SrPtPb (P63/mmc)

SrPtPb was modelled from SrPtGa (P213; itself a constructed crystal) by replacing Ga by Pb, then relaxing it anew from a structure of space group P63/mmc.

Method
VASP relaxed the cell in r2SCAN, with PBE PAW potentials (Sr_sv, Pt, Pb_d), a 450 eV cutoff, Gaussian smearing of 0.1 eV. That geometry also served for the hybrid HSE06 (VASP). A copy was also relaxed with PBEsol (VASP).

Computing times, on virtual CPUs of a shared Intel Xeon server
Method | k-points | One run
r2SCAN (VASP) | 9×9×4 | 3.9 min on 1 CPU
PBEsol (VASP) | 9×9×4 | 88 s on 1 CPU
SCAN+rVV10 (VASP) | 9×9×4 | 5.1 min on 1 CPU
HSE06 (VASP) | 8×8×4 | 6.4 min on 16 CPUs
One run is the wall time to compute the 6-atom cell from scratch, at fixed geometry with those k-points, plus any analysis of its bands, orbitals and charges, which differs between methods. HSE06 (VASP) takes its exact exchange from every second k-point along each axis.

The cell's proportions changed by 33% as it relaxed. A machine-learned potential finds that this structure, once disturbed, distorts and gains at least 84 meV per atom. HSE06 tends to make a metal's bands too wide and its moments too large, so a GGA is often nearer to measurement. The density of states is a broadened average over interpolated bands, and can be 20% or more from the value at the Fermi level itself.

Properties
Formation energy (eV/atom): r2SCAN gives −0.713, PBEsol gives −0.583
Volume per atom (Å³): r2SCAN gives 26.68, PBEsol gives 25.15
Density of states at E_F (states/eV per atom): r2SCAN gives 0.46, HSE06 gives 0.35, PBEsol gives 0.44

It has no band gap in r2SCAN, and the states at the Fermi level are mainly Pt d and Pb p. It has none in HSE06 either.

Experiment
A sample of this composition has been made, with a cell that fits Pnma (Z. Kristallogr., doi 10.1515/zkri-2025-0040, 2025).

Stability
At 0 K, the machine-learned potential MACE-MPA-0 finds it unstable, with imaginary vibration in a supercell of 48 atoms (down to 38i cm⁻¹).

Structure
The crystal is hexagonal (P63/mmc). Its primitive cell in POSCAR format:
SrPtPb
1.0
4.8093 0 0
-2.4046 4.165 0
0 0 7.9905
Pb Sr Pt
2 2 2
Direct
0.3333 0.6667 0.75
0.6667 0.3333 0.25
0 0 0
0 0 0.5
0.3333 0.6667 0.25
0.6667 0.3333 0.75